Relaxed structures from a DFT study of interstitial Ta in AlN (P63mc)

They can include metastable forms and reference structures, such as a clean host or a free molecule. Learned potentials proposed many of the starting structures, and made any amorphous part.

A periodic cell (Al32N32Ta, charge +3, net moment 2 μB), relaxed in HSE06:
65
Lattice="7.7677 2.6908 -4.9791 -1.5535 8.0724 -4.9791 7.7677 2.6908 4.9791" pbc="T T T"
N 4.718 9.908 -8.034
N 7.723 9.928 -7.747
Al 3.144 8.968 -7.411
Al 6.205 8.899 -7.249
Al 7.765 4.634 -5.837
N 7.763 6.404 -5.65
N 10.773 11.595 -5.582
N 4.701 6.257 -5.524
N 9.325 8.949 -5.471
N 3.099 8.952 -5.524
N 6.186 8.957 -5.385
Al 12.256 12.448 -5.09
Al 9.325 7.143 -4.952
Al 3.141 7.151 -4.95
Al 10.882 9.835 -4.952
Al 4.688 4.483 -4.915
Al 6.217 7.136 -4.896
Al 4.614 9.848 -4.894
Al 7.778 9.813 -4.883
Ta 7.969 2.802 -4.076
N 1.598 4.543 -3.074
N 9.319 7.092 -3.068
N 3.102 7.15 -3.058
N 10.937 9.894 -3.073
N 13.95 9.921 -3.062
N 4.672 4.482 -3.022
N 10.858 4.468 -3.023
N 6.232 7.115 -3.013
N 12.394 7.189 -3.023
N 4.616 9.831 -3.014
N 7.804 9.806 -2.882
N 7.8 4.398 -2.767
Al 0.009 3.776 -2.58
Al 9.493 8.858 -2.583
Al 3.059 8.917 -2.495
Al 6.136 8.896 -2.534
Al 3.117 3.619 -2.433
Al 7.784 6.238 -2.403
Al 1.556 6.306 -2.418
Al 4.649 6.263 -2.444
Al 10.877 6.254 -2.442
Al 12.451 8.971 -2.437
Al 6.133 3.637 -2.278
Al 9.441 3.653 -2.139
Al 7.915 9.779 -0.853
N 1.561 0.893 -0.693
N 9.455 8.9 -0.682
N 14.028 6.228 -0.569
N 4.672 6.286 -0.554
N 6.203 9.027 -0.582
N 3.101 3.569 -0.546
N 7.778 6.303 -0.483
N 10.918 6.259 -0.548
N 6.18 3.584 -0.413
N 9.319 3.597 -0.261
Al 3.097 1.784 0.048
Al 6.205 7.205 0.035
Al 9.375 7.177 0.023
Al 4.61 4.507 0.072
Al 7.718 4.523 0.099
Al 10.914 4.522 0.101
N 10.958 4.524 1.958
N 7.736 4.536 2.102
Al 9.404 3.625 2.305
Al 6.113 3.535 2.455

A periodic cell (Al32N32Ta, charge +3, net moment 2 μB), relaxed in DD-RSH-CAM:
65
Lattice="7.7677 2.6908 -4.9791 -1.5535 8.0724 -4.9791 7.7677 2.6908 4.9791" pbc="T T T"
N 4.72 9.908 -8.033
N 7.72 9.929 -7.74
Al 3.143 8.968 -7.411
Al 6.206 8.899 -7.247
Al 7.766 4.631 -5.845
N 7.764 6.398 -5.652
N 10.777 11.598 -5.58
N 4.7 6.257 -5.525
N 9.325 8.949 -5.47
N 3.099 8.952 -5.525
N 6.186 8.954 -5.385
Al 12.259 12.45 -5.091
Al 9.324 7.143 -4.952
Al 3.139 7.151 -4.95
Al 10.881 9.836 -4.951
Al 4.688 4.484 -4.915
Al 6.218 7.135 -4.898
Al 4.614 9.847 -4.894
Al 7.778 9.814 -4.886
Ta 7.969 2.803 -4.074
N 1.596 4.543 -3.074
N 9.32 7.093 -3.069
N 3.101 7.151 -3.057
N 10.936 9.892 -3.073
N 13.952 9.92 -3.06
N 4.672 4.483 -3.02
N 10.858 4.467 -3.021
N 6.231 7.116 -3.014
N 12.395 7.188 -3.024
N 4.616 9.83 -3.016
N 7.804 9.807 -2.882
N 7.8 4.396 -2.76
Al 0.009 3.776 -2.579
Al 9.492 8.858 -2.582
Al 3.059 8.918 -2.494
Al 6.135 8.896 -2.535
Al 3.117 3.619 -2.433
Al 7.784 6.237 -2.404
Al 1.554 6.307 -2.417
Al 4.649 6.264 -2.443
Al 10.878 6.254 -2.441
Al 12.451 8.97 -2.438
Al 6.133 3.638 -2.275
Al 9.44 3.652 -2.137
Al 7.913 9.78 -0.861
N 1.559 0.892 -0.695
N 9.45 8.903 -0.684
N 14.03 6.229 -0.572
N 4.671 6.287 -0.553
N 6.205 9.027 -0.584
N 3.101 3.57 -0.547
N 7.778 6.302 -0.483
N 10.917 6.26 -0.547
N 6.179 3.584 -0.412
N 9.322 3.597 -0.262
Al 3.098 1.785 0.048
Al 6.206 7.205 0.037
Al 9.374 7.179 0.023
Al 4.61 4.506 0.073
Al 7.72 4.522 0.096
Al 10.915 4.522 0.101
N 10.957 4.524 1.956
N 7.738 4.535 2.102
Al 9.405 3.625 2.306
Al 6.113 3.534 2.454

A periodic cell (Al32N32Ta, charge +4, atomic moments summing to 0.7 μB), relaxed in r2SCAN:
65
Lattice="7.7677 2.6908 -4.9791 -1.5535 8.0724 -4.9791 7.7677 2.6908 4.9791" pbc="T T T"
N 4.665 9.86 -8.09
N 7.777 9.85 -8.049
Al 6.191 8.975 -7.512
N 4.68 6.25 -5.629
N 7.829 6.199 -5.612
N 3.142 8.91 -5.577
N 6.215 8.911 -5.623
N 9.34 8.958 -5.61
N 10.918 11.613 -5.603
Al 7.759 9.728 -5.066
Al 3.135 7.117 -4.991
Al 6.193 7.139 -5.013
Al 4.682 9.817 -4.997
Al 10.884 9.849 -4.994
Al 12.435 12.521 -4.998
Al 7.631 4.365 -4.833
Al 9.328 7.307 -4.847
N 4.752 4.519 -3.153
N 13.868 9.908 -3.155
N 1.539 4.379 -3.056
N 3.12 7.121 -3.106
N 6.228 7.136 -3.128
N 12.376 7.141 -3.121
N 7.776 9.675 -3.129
N 4.673 9.829 -3.109
N 10.835 9.845 -3.099
N 7.781 4.445 -2.987
N 10.89 4.434 -2.986
N 9.321 7.14 -3.034
Al 3.256 3.667 -2.691
Al 6.199 3.538 -2.491
Al 1.574 6.246 -2.522
Al 4.682 6.271 -2.515
Al 7.752 6.273 -2.48
Al 10.87 6.257 -2.473
Al 3.158 8.893 -2.495
Al 6.184 8.898 -2.497
Al 12.38 8.941 -2.534
Al 10.953 11.608 -2.487
Al 9.333 3.54 -2.44
Al 9.355 8.918 -2.433
Al 1.546 2.679 -1.3
N 1.554 0.951 -0.62
N 3.034 3.499 -0.635
N 6.148 3.528 -0.622
N 4.638 6.233 -0.625
N 13.956 6.237 -0.622
N 7.735 6.29 -0.591
N 10.871 6.281 -0.584
N 6.225 8.975 -0.62
N 9.316 8.952 -0.561
N 9.307 3.566 -0.369
Al 7.627 4.51 -0.139
Al 10.992 4.5 -0.134
Al 6.156 7.187 -0.062
Al 12.44 7.181 -0.062
Al 4.639 4.46 -0.024
Al 9.302 7.151 -0.027
Al 7.767 9.845 -0.01
Al 3.249 1.663 0.147
N 7.595 4.526 1.801
N 11.023 4.527 1.809
Ta 9.314 3.564 1.937
Al 7.59 6.355 2.291
Al 6.12 3.526 2.469

A periodic cell (Al32N32Ta, atomic moments summing to 0.6 μB), relaxed in r2SCAN:
65
Lattice="7.7677 2.6908 -4.9791 -1.5535 8.0724 -4.9791 7.7677 2.6908 4.9791" pbc="T T T"
N 4.534 9.878 -8.036
N 7.867 9.859 -8.04
Al 3.066 8.971 -7.409
Al 6.19 9.017 -7.418
Al 7.744 4.651 -5.743
N 7.744 6.47 -5.676
N 10.763 11.591 -5.598
N 4.686 6.286 -5.531
N 3.092 8.96 -5.517
N 6.187 9.013 -5.537
N 9.324 8.961 -5.527
Al 12.216 12.491 -5.05
Al 3.146 7.174 -4.951
Al 9.296 7.176 -4.956
Al 4.653 4.493 -4.931
Al 6.209 7.215 -4.949
Al 7.766 9.839 -4.939
Al 10.849 9.849 -4.943
Al 4.628 9.856 -4.928
Ta 7.756 2.974 -4.057
N 1.585 4.524 -3.072
N 3.124 7.177 -3.067
N 9.298 7.166 -3.064
N 7.767 9.83 -3.052
N 10.86 9.884 -3.057
N 13.912 9.939 -3.064
N 4.605 4.522 -3.029
N 10.893 4.522 -3.043
N 6.209 7.208 -3.042
N 12.363 7.225 -3.045
N 4.644 9.845 -3.047
Al 4.661 6.301 -2.457
Al 3.083 8.954 -2.501
Al 9.341 8.951 -2.506
Al 3.08 3.595 -2.443
N 7.741 4.538 -2.37
Al 1.591 6.287 -2.442
Al 10.85 6.294 -2.445
Al 7.749 6.351 -2.4
Al 6.202 8.998 -2.449
Al 12.411 9.002 -2.445
Al 6.074 3.631 -2.327
Al 9.417 3.634 -2.331
N 1.653 0.842 -0.663
N 13.846 6.229 -0.657
N 3.072 3.589 -0.554
N 4.649 6.304 -0.562
N 10.865 6.265 -0.554
N 9.437 8.912 -0.628
N 7.743 6.4 -0.455
N 6.198 9.058 -0.53
N 6.102 3.572 -0.432
N 9.355 3.56 -0.435
Al 7.732 4.514 -0.4
Al 7.963 9.79 -0.073
Al 3.083 1.797 0.041
Al 6.165 7.246 0.05
Al 9.357 7.175 0.042
Al 4.587 4.521 0.063
Al 10.865 4.496 0.065
N 10.873 4.507 1.932
N 7.739 4.53 2.205
Al 6.12 3.574 2.428
Al 9.354 3.56 2.426
Al 7.744 6.423 2.374

A periodic cell (Al32N32Ta, atomic moments summing to 0.6 μB), relaxed in r2SCAN:
65
Lattice="7.7677 2.6908 -4.9791 -1.5535 8.0724 -4.9791 7.7677 2.6908 4.9791" pbc="T T T"
N 4.638 9.87 -8.036
N 7.692 9.898 -8.024
Al 3.085 9.004 -7.409
Al 6.178 8.968 -7.425
N 7.59 6.203 -5.675
Al 9.166 7.113 -5.742
N 9.296 9.111 -5.636
N 10.879 11.792 -5.599
N 4.608 6.28 -5.536
N 6.221 8.944 -5.531
N 3.107 8.987 -5.516
Al 10.826 10.084 -5.05
Al 7.755 4.506 -4.957
Al 4.681 9.833 -4.951
Al 4.683 4.5 -4.939
Al -0.068 7.221 -4.916
Al 3.099 7.209 -4.928
Al 6.177 7.16 -4.949
Al 7.757 9.869 -4.931
Al 12.431 12.588 -4.944
Ta 10.625 7.941 -4.056
N 4.692 4.504 -3.052
N 7.764 4.51 -3.064
N 12.484 7.093 -3.06
N 4.668 9.852 -3.067
N 13.884 9.89 -3.065
N 10.801 9.971 -3.056
N 10.851 4.45 -3.043
N 3.117 7.202 -3.046
N 6.182 7.164 -3.042
N 7.708 9.896 -3.029
N 1.5 4.487 -2.773
Al 3.147 3.573 -2.553
Al 1.518 6.366 -2.551
Al 6.24 3.58 -2.507
Al 3.109 8.999 -2.501
Al 6.195 8.958 -2.457
Al 9.295 3.601 -2.445
Al 4.629 6.275 -2.448
Al 7.695 6.259 -2.401
N 9.261 7.173 -2.37
Al 12.375 8.967 -2.439
Al 10.883 6.173 -2.33
Al 9.214 9.069 -2.326
N 3.205 3.529 -0.663
N 1.535 0.926 -0.554
N 6.322 3.516 -0.628
N 9.329 3.602 -0.554
N 6.186 8.966 -0.563
N 4.576 6.248 -0.53
N 7.65 6.238 -0.456
N 13.991 6.28 -0.548
N 10.915 6.264 -0.435
Al 9.277 7.192 -0.4
N 9.278 9.074 -0.432
Al 4.825 4.354 -0.073
Al 3.092 1.814 0.041
Al 7.786 4.454 0.041
Al 6.128 7.182 0.049
Al 10.86 4.488 0.065
N 7.749 4.438 1.906
N 10.854 4.475 1.931
Al 7.631 6.227 2.374
Al 6.225 3.552 2.537
Al 9.301 3.607 2.535
